Relaxed structures: SnSiO4

In SnSiO4, every Sn atom was replaced by Ti, Zr or Hf. Each began in the structure of SnSiO4, and the atoms and the lattice relaxed within its symmetry.

TiSiO4 (Pmma), relaxed in r2SCAN (VASP):
{"group": "Pmma", "cell": {"a": 5.441, "b": 5.638, "c": 7.972}, "sites": [["O", "2b", 0, 0.5, 0], ["O", "2c", 0, 0, 0.5], ["O", "4k", 0.25, 0.2646, 0.7738], ["Si", "2f", 0.25, 0.5, 0.8898], ["Ti", "2e", 0.25, 0, 0.6458]]}

HfSiO4 (Pmma), unstable to distortion according to a learned potential, relaxed in r2SCAN (VASP):
{"group": "Pmma", "cell": {"a": 5.536, "b": 5.893, "c": 8.311}, "sites": [["Hf", "2e", 0.25, 0, 0.6573], ["O", "2b", 0, 0.5, 0], ["O", "2c", 0, 0, 0.5], ["O", "4k", 0.25, 0.2738, 0.7862], ["Si", "2f", 0.25, 0.5, 0.8962]]}

TiSiO4 (Pmma), held on the lattice of SnSiO4, relaxed in r2SCAN (VASP):
{"group": "Pmma", "cell": {"a": 5.534, "b": 5.711, "c": 8.39}, "sites": [["O", "2b", 0, 0.5, 0], ["O", "2c", 0, 0, 0.5], ["O", "4k", 0.25, 0.2643, 0.7745], ["Si", "2f", 0.25, 0.5, 0.89], ["Ti", "2e", 0.25, 0, 0.6445]]}

TiSiO4 (Pmma), held on the lattice of SnSiO4, relaxed in PBE (VASP):
{"group": "Pmma", "cell": {"a": 5.577, "b": 5.751, "c": 8.465}, "sites": [["O", "2b", 0, 0.5, 0], ["O", "2c", 0, 0, 0.5], ["O", "4k", 0.25, 0.2639, 0.7737], ["Si", "2f", 0.25, 0.5, 0.8895], ["Ti", "2e", 0.25, 0, 0.6439]]}
